Relaxed structures: HfTi2N3

In HfTi2N3, every Ti atom was replaced by Zr or W. Each began in the structure of HfTi2N3, and the atoms and the lattice relaxed within its symmetry.

HfTi2N3 (P-3m1), relaxed in r2SCAN (VASP):
{"group": "P-3m1", "cell": {"a": 3.08, "c": 14.95}, "sites": [["Hf", "2d", "1/3", "2/3", 0.6693], ["N", "2c", 0, 0, 0.243], ["N", "2d", "1/3", "2/3", 0.4176], ["N", "2d", "1/3", "2/3", 0.9197], ["Ti", "1a", 0, 0, 0], ["Ti", "1b", 0, 0, 0.5], ["Ti", "2d", "1/3", "2/3", 0.1597]]}

HfZr2N3 (P-3m1), relaxed in r2SCAN (VASP):
{"group": "P-3m1", "cell": {"a": 3.224, "c": 15.842}, "sites": [["Hf", "2d", "1/3", "2/3", 0.6658], ["N", "2c", 0, 0, 0.2549], ["N", "2d", "1/3", "2/3", 0.4126], ["N", "2d", "1/3", "2/3", 0.9165], ["Zr", "1a", 0, 0, 0], ["Zr", "1b", 0, 0, 0.5], ["Zr", "2d", "1/3", "2/3", 0.1671]]}

HfZr2N3 (P-3m1), relaxed in PBEsol (VASP):
{"group": "P-3m1", "cell": {"a": 3.204, "c": 15.72}, "sites": [["Hf", "2d", "1/3", "2/3", 0.6659], ["N", "2c", 0, 0, 0.2541], ["N", "2d", "1/3", "2/3", 0.4136], ["N", "2d", "1/3", "2/3", 0.9164], ["Zr", "1a", 0, 0, 0], ["Zr", "1b", 0, 0, 0.5], ["Zr", "2d", "1/3", "2/3", 0.1672]]}

HfW2N3 (P-3m1), unstable to distortion according to a learned potential, relaxed in r2SCAN (VASP):
{"group": "P-3m1", "cell": {"a": 3.225, "c": 14.177}, "sites": [["Hf", "2d", "1/3", "2/3", 0.6705], ["N", "2c", 0, 0, 0.2407], ["N", "2d", "1/3", "2/3", 0.4135], ["N", "2d", "1/3", "2/3", 0.9259], ["W", "1a", 0, 0, 0], ["W", "1b", 0, 0, 0.5], ["W", "2d", "1/3", "2/3", 0.1539]]}

HfW2N3 (P-3m1), unstable to distortion according to a learned potential, relaxed in PBEsol (VASP):
{"group": "P-3m1", "cell": {"a": 3.199, "c": 14.14}, "sites": [["Hf", "2d", "1/3", "2/3", 0.6709], ["N", "2c", 0, 0, 0.2394], ["N", "2d", "1/3", "2/3", 0.415], ["N", "2d", "1/3", "2/3", 0.9258], ["W", "1a", 0, 0, 0], ["W", "1b", 0, 0, 0.5], ["W", "2d", "1/3", "2/3", 0.156]]}

HfZr2N3 (P-3m1), held on the lattice of HfTi2N3, relaxed in r2SCAN (VASP):
{"group": "P-3m1", "cell": {"a": 3.08, "c": 14.95}, "sites": [["Hf", "2d", "1/3", "2/3", 0.6659], ["N", "2c", 0, 0, 0.2538], ["N", "2d", "1/3", "2/3", 0.414], ["N", "2d", "1/3", "2/3", 0.9163], ["Zr", "1a", 0, 0, 0], ["Zr", "1b", 0, 0, 0.5], ["Zr", "2d", "1/3", "2/3", 0.1675]]}

HfZr2N3 (P-3m1), held on the lattice of HfTi2N3, relaxed in PBEsol (VASP):
{"group": "P-3m1", "cell": {"a": 3.057, "c": 14.851}, "sites": [["Hf", "2d", "1/3", "2/3", 0.666], ["N", "2c", 0, 0, 0.2532], ["N", "2d", "1/3", "2/3", 0.4146], ["N", "2d", "1/3", "2/3", 0.9162], ["Zr", "1a", 0, 0, 0], ["Zr", "1b", 0, 0, 0.5], ["Zr", "2d", "1/3", "2/3", 0.1675]]}
